Computed properties of Cr2CoIrPt4 (P4/mmm)

Cr2CoIrPt4 was built from MnIrPt2 (P4/mmm) by making a 1 + 1 superlattice of Ir and Co (001) planes, then replacing Mn by Cr.

How was it computed?
Our DFT code relaxed the cell in r2SCAN, with our DFT code's soft PAW datasets, plane waves to 500 eV, Gaussian smearing of 0.1 eV. That geometry also served for PBEsol+SOC (VASP). A copy was also relaxed with the machine-learned potential MACE-MPA-0.

Computing times, on virtual CPUs of a shared AMD EPYC server
Method | k-points | One run
r2SCAN (our DFT code) | 10×10×5 | 2.3 min on 1 CPU
PBEsol+SOC (VASP) | 10×10×5 | not given
MACE-MPA-0 | n/a | under 1 s on 1 CPU
PBEsol+DMFT (w2dynamics) | 10×10×6 | not given
One run is the wall time to compute the 8-atom cell from scratch, at fixed geometry with those k-points, plus any analysis of its bands, orbitals and charges, which differs between methods. DMFT's k-points and times are for primitive cells, which can have fewer atoms, and one run covers its bands and all the iterations of its loop.

r2SCAN tends to overstate a metal's moments. Bulk Cr2CoIrPt4 was computed with parallel spins. At its relaxed geometry under PBEsol, the lower of two antiparallel starts ends about 45 meV per magnetic atom higher, and no other order was tried. That test may not hold for r2SCAN, which finds much larger moments. A review of the runs doubts the spin moment per atom from PBEsol+SOC (VASP), as the run may have ended in a false, metastable or unconverged electronic or spin state.

What does the calculation predict?
Property | Method and value
Formation energy (eV/atom) | MACE-MPA-0 gives −0.166
Spin moment per atom (μB) | PBEsol+SOC gives 0.65
Volume per atom (Å³) | MACE-MPA-0 gives 14.30
Bulk modulus (GPa) | MACE-MPA-0 gives 248

All-electron PBEsol in the program FLEUR has no result, as it didn't converge within the allowed steps. The hybrid HSE06 in our DFT code has no result, as its electronic state failed the program's own checks. Dynamical mean-field theory (PBEsol+DMFT in w2dynamics; U = 7.3 eV and J = 0.88 eV on Co d; U = 4.5 eV and J = 0.7 eV on Cr d) describes the paramagnet at 600 K. Such results depend on U and J. The paramagnet is a bad metal, in which d electrons of Cr scatter too strongly to form quasiparticles, so it has no mass enhancement. It has unscreened d moments of up to 3.0 μB.

What is known of its stability?
At 0 K, PBEsol in our DFT code finds no imaginary vibration at the zone centre.

Where are the atoms?
The crystal is tetragonal, P4/mmm (No. 123), with a = 3.847 Å, c = 7.654 Å. Its sites are Cr 1a (0, 0, 0), 1b (0, 0, 1/2); Co 1c (1/2, 1/2, 0); Ir 1d (1/2, 1/2, 1/2); Pt 4i (0, 1/2, 0.244).